Relaxed structures: Rb2SeCl6

In Rb2SeCl6, every Cl atom was replaced by F, Br or I. Each began in the structure of Rb2SeCl6, and the atoms and the lattice relaxed within its symmetry.

Rb2SeCl6 (Fm-3m), relaxed in LDA (SIESTA):
{"group": "Fm-3m", "cell": {"a": 9.572}, "sites": [["Cl", "24e", 0, 0, 0.2527], ["Rb", "8c", 0.25, 0.25, 0.25], ["Se", "4a", 0, 0, 0]]}

Rb2SeF6 (Fm-3m), relaxed in HSE06 (VASP):
{"group": "Fm-3m", "cell": {"a": 8.795}, "sites": [["F", "24e", 0, 0, 0.2198], ["Rb", "8c", 0.25, 0.25, 0.25], ["Se", "4a", 0, 0, 0]]}

Rb2SeF6 (Fm-3m), relaxed in PBEsol (GPAW):
{"group": "Fm-3m", "cell": {"a": 8.656}, "sites": [["F", "24e", 0, 0, 0.225], ["Rb", "8c", 0.25, 0.25, 0.25], ["Se", "4a", 0, 0, 0]]}

Rb2SeF6 (Fm-3m), relaxed in r2SCAN (VASP):
{"group": "Fm-3m", "cell": {"a": 8.613}, "sites": [["F", "24e", 0, 0, 0.2259], ["Rb", "8c", 0.25, 0.25, 0.25], ["Se", "4a", 0, 0, 0]]}

Rb2SeF6 (Fm-3m), relaxed in LDA (SIESTA):
{"group": "Fm-3m", "cell": {"a": 8.177}, "sites": [["F", "24e", 0, 0, 0.24], ["Rb", "8c", 0.25, 0.25, 0.25], ["Se", "4a", 0, 0, 0]]}

Rb2SeBr6 (Fm-3m), relaxed in HSE06 (VASP):
{"group": "Fm-3m", "cell": {"a": 10.762}, "sites": [["Br", "24e", 0, 0, 0.2383], ["Rb", "8c", 0.25, 0.25, 0.25], ["Se", "4a", 0, 0, 0]]}

Rb2SeBr6 (Fm-3m), relaxed in LDA (SIESTA):
{"group": "Fm-3m", "cell": {"a": 10.104}, "sites": [["Br", "24e", 0, 0, 0.2551], ["Rb", "8c", 0.25, 0.25, 0.25], ["Se", "4a", 0, 0, 0]]}

Rb2SeI6 (Fm-3m), relaxed in LDA (SIESTA):
{"group": "Fm-3m", "cell": {"a": 10.928}, "sites": [["I", "24e", 0, 0, 0.2567], ["Rb", "8c", 0.25, 0.25, 0.25], ["Se", "4a", 0, 0, 0]]}

Rb2SeBr6 (Fm-3m), held on the lattice of Rb2SeCl6, relaxed in LDA (SIESTA):
{"group": "Fm-3m", "cell": {"a": 9.571}, "sites": [["Br", "24e", 0, 0, 0.2617], ["Rb", "8c", 0.25, 0.25, 0.25], ["Se", "4a", 0, 0, 0]]}
